Tetragonal Cr2SbO6 from first principles

The starting structure is that of SbCrVO6 (P42nm), with V replaced by Cr.

Method
VASP relaxed the atoms and the lattice in PBE+U, with PBE PAW potentials (O, Cr_pv, Sb), a 520 eV cutoff, Gaussian smearing of 0.05 eV, U = 3.7 eV on Cr d and 5×5×3 k-points along the computed cell's own vectors. r2SCAN was run once at that geometry, with no U, from the same starting spins. Its potential for Cr has the 3p shell in the core. The spins are collinear and spin–orbit coupling is left out, so no moment has an orbital part. An atom's moment is the part within a sphere round it, so the atoms' moments needn't add up to the cell's. In a test, such moments on V to Ni lay typically 0.2 to 0.4 μB from measured ordered moments. In a test, a search of spin orders like the one below ended with antiparallel spins for three in four known antiferromagnets, and with parallel ones for seven in eight ferromagnets.

Computing times, on virtual CPUs of a shared Intel Xeon server
Method | k-points | Work | Runs | Total CPU time
PBE+U (VASP) | 5×5×3 | 1 cell of 18 atoms, relaxed | 5 | 61 min
r2SCAN (VASP) | 5×5×3 | 1 cell of 18 atoms, fixed geometry | 1 | 12 min
A total includes any relaxation, mostly from another method's geometry, and further runs for band edges, spin states, other properties or references, whose cells and meshes can differ.

In a metal, r2SCAN tends to overstate moments. The PBE+U formation energy is against the pure elements, each relaxed by the same method but with no U on Cr. It includes the fitted corrections of Wang et al. (2021) that the Materials Project uses: −0.687 eV for each O and −1.999 eV for each Cr. In a test on known compounds, such values lay typically 0.05 eV per atom from measured enthalpies, and over 0.18 in one case of ten. It doesn't show whether the crystal is stable against other compounds.

Structure
The crystal is tetragonal (P42/mnm). Its 18-atom cell in fractional coordinates:
a, b, c = 4.61, 4.61, 9.209 Å; α, β, γ = 90°, 90°, 90°
O 0.3039 0.6961 0.8347
O 0.6961 0.3039 0.8347
O 0.8039 0.8039 0.3347
O 0.1961 0.1961 0.3347
O 0.3039 0.6961 0.4986
O 0.6961 0.3039 0.4986
O 0.8039 0.8039 0.9986
O 0.1961 0.1961 0.9986
O 0.3081 0.6919 0.1667
O 0.6919 0.3081 0.1667
O 0.8081 0.8081 0.6667
O 0.1919 0.1919 0.6667
Cr 0 0 0.5004
Cr 0.5 0.5 0.0004
Cr 0.5 0.5 0.3329
Cr 0 0 0.8329
Sb 0 0 0.1667
Sb 0.5 0.5 0.6667

Spin moments in μB, in the same order of atoms:
PBE+U: −0.09 −0.09 −0.09 −0.09 −0.09 −0.09 −0.09 −0.09 −0.09 −0.09 −0.09 −0.09 2.70 2.70 2.70 2.70 0.04 0.04
r2SCAN: −0.06 −0.06 −0.06 −0.06 −0.06 −0.06 −0.06 −0.06 −0.04 −0.04 −0.04 −0.04 2.57 2.57 2.57 2.57 0.04 0.04

Results
Net spin moment of the 18-atom cell: PBE+U gives 10.00 μB, r2SCAN gives 10.00 μB
Formation energy: PBE+U gives −2.082 eV/atom
Volume: PBE+U gives 10.87 Å³ per atom

In PBE+U the state given has parallel spins, and no gap or one of under 0.1 eV. Its spins started with sizes of 4 μB on Cr. The crystal was first relaxed from a start with parallel spins, and two other patterns of signs were then tried at that geometry. The first state is the one given. The nearest other had antiparallel spins that cancel, and lay 63 meV per atom of Cr above it. An order that wasn't tried may lie lower. The relaxation kept the symmetry of the atoms and their starting spins. Any distortions of under 0.02 Å were then averaged out. The crystal started in the space group P42nm and ended in P42/mnm.